Relaxed structures: In4Ga2P3As3

The amount of Se in In4Ga2P3As3 was varied, by putting it in place of one P atom (site 1 of 3) in cells of 36 and 24 atoms. In each cell the atoms and the lattice relaxed.

Se substituting for P (site 1 of 3) in In4Ga2P3As3 (P3m1), 11.1% Se, relaxed in PBEsol (VASP):
{"group": "P31m", "cell": {"a": 7.213, "c": 20.237}, "sites": [["As", "1a", 0, 0, 0.6756], ["As", "2b", "1/3", "2/3", 0.6751], ["As", "3c", 0, 0.3328, 0.4971], ["As", "3c", 0, 0.3358, 0.9995], ["Ga", "3c", 0, 0.6413, 0.2102], ["Ga", "3c", 0, 0.6665, 0.7111], ["In", "1a", 0, 0, 0.0434], ["In", "1a", 0, 0, 0.5457], ["In", "2b", "1/3", "2/3", 0.0478], ["In", "2b", "1/3", "2/3", 0.5451], ["In", "3c", 0, 0.3335, 0.8689], ["In", "3c", 0, 0.3337, 0.3677], ["P", "2b", "1/3", "2/3", 0.1739], ["P", "3c", 0, 0.6663, 0.3256], ["P", "3c", 0, 0.6667, 0.8282], ["Se", "1a", 0, 0, 0.1763]]}

Se substituting for P (site 1 of 3) in In4Ga2P3As3 (P3m1), 16.7% Se, relaxed in PBEsol (VASP):
24
Lattice="4.1754 0 0 -2.0877 -3.616 0 0 0 -40.5977" pbc="T T T"
As 0 0 -40.548
In 2.088 -1.205 -39.587
P 2.088 -1.205 -37.038
Ga 0 -2.411 -36.391
P 0 -2.411 -34.024
In 0 0 -33.199
As 0 0 -30.565
In 2.088 -1.205 -29.613
As 2.088 -1.205 -26.967
Ga 0 -2.411 -26.252
P 0 -2.411 -23.869
In 0 0 -23.063
As 0 0 -20.394
In 2.088 -1.205 -19.47
Se 2.088 -1.205 -16.778
Ga 0 -2.411 -15.967
P 0 -2.411 -13.616
In 0 0 -12.741
As 0 0 -10.121
In 2.088 -1.205 -9.144
As 2.088 -1.205 -6.518
Ga 0 -2.411 -5.77
P 0 -2.411 -3.414
In 0 0 -2.572
